Crystal record: Rb2Bi2O5 (P1)

This crystal was built from Cs2Bi2O5 (P1) by replacing Cs by Rb.

VASP relaxed the cell in PBEsol, with PBE PAW potentials (O, Rb_sv, Bi_d), a 520 eV cutoff, Gaussian smearing of 0.02 eV. That geometry also served for G0W0@r2SCAN (VASP). A copy was also relaxed with the machine-learned potential MACE-MPA-0.

Computing times, on virtual CPUs of a shared Intel Xeon server
Method | k-points | One run
PBEsol (VASP) | 5×4×4 | not given
r2SCAN (VASP) | 5×4×4 | not given
r2SCAN (GPAW) | 5×4×4 | 5.7 min on 8 CPUs
HSE06 (VASP) | 3×3×2 | not given
G0W0@r2SCAN (VASP) | 2×2×2 | not given
evGW0@r2SCAN (VASP) | 2×2×2 | not given
MACE-MPA-0 | n/a | under 1 s on 1 CPU
One run is the wall time to compute the 9-atom cell from scratch, at fixed geometry with those k-points, plus any analysis of its bands, orbitals and charges, which differs between methods.

The G0W0@r2SCAN gap is rough, as its basis and k-mesh aren't fully converged. Spin-orbit coupling is left out of the properties listed below, though the crystal holds Bi.

The crystal is triclinic (P1). Its primitive cell in POSCAR format:
Rb2Bi2O5
1.0
5.899 0.0501 -0.0389
2.8643 5.4946 0.1058
2.4525 1.4803 5.8046
O Rb Bi
5 2 2
Direct
0.0655 0.4618 0.8376
0.1065 0.8712 0.4786
0.4975 0.5811 0.8557
0.5695 0.0643 0.8193
0.7085 0.7594 0.3967
0.0197 0.9892 0.9861
0.2826 0.249 0.2267
0.439 0.5165 0.5845
0.778 0.7664 0.6816

At 0 K, PBEsol finds no imaginary vibration at the zone centre, though MACE-MPA-0 finds a vibration that is very soft or unstable.

Property | PBEsol | G0W0@r2SCAN | MACE-MPA-0
Band gap (eV) | 1.80 | 3.73 | n/a
Formation energy (eV/atom) | −1.290 | n/a | −1.374
Volume per atom (Å³) | 20.75 | n/a | 22.18
Mean static permittivity | 10.9 | n/a | n/a

In PBEsol the gap is indirect; the valence edge is mainly O p; the conduction edge is mainly O p and Bi s. The self-consistent evGW0@r2SCAN in the program VASP gives a band gap of 4.00 eV.